Relaxed structures: YScGa6N8

In YScGa6N8, every Y atom was replaced by Al or Lu. Each began in the structure of YScGa6N8, and the atoms and the lattice relaxed within its symmetry.

AlScGa6N8 (C2/m), relaxed in PBEsol:
{"group": "C2/m", "cell": {"a": 9.407, "b": 4.286, "c": 8.454, "beta": 116.66}, "sites": [["Al", "2c", 0, 0, 0.5], ["Ga", "4i", 0.0012, 0.5, 0.254], ["Ga", "4i", 0.2483, 0.5, 0.6221], ["Ga", "4i", 0.2485, 0, 0.8721], ["N", "2b", 0, 0.5, 0], ["N", "2d", 0, 0.5, 0.5], ["N", "4i", 0.0022, 0, 0.2638], ["N", "4i", 0.2411, 0.5, 0.8713], ["N", "4i", 0.2473, 0, 0.6244], ["Sc", "2a", 0, 0, 0]]}

LuScGa6N8 (C2/m), unstable to distortion according to a learned potential, relaxed in PBEsol:
{"group": "C2/m", "cell": {"a": 9.462, "b": 4.439, "c": 8.848, "beta": 117.84}, "sites": [["Ga", "4i", 0.0015, 0.5, 0.7544], ["Ga", "4i", 0.249, 0, 0.3722], ["Ga", "4i", 0.249, 0.5, 0.1228], ["Lu", "2c", 0, 0, 0.5], ["N", "2b", 0, 0.5, 0], ["N", "2d", 0, 0.5, 0.5], ["N", "4i", 0.0009, 0, 0.7566], ["N", "4i", 0.2329, 0.5, 0.3658], ["N", "4i", 0.2389, 0.5, 0.8698], ["Sc", "2a", 0, 0, 0]]}
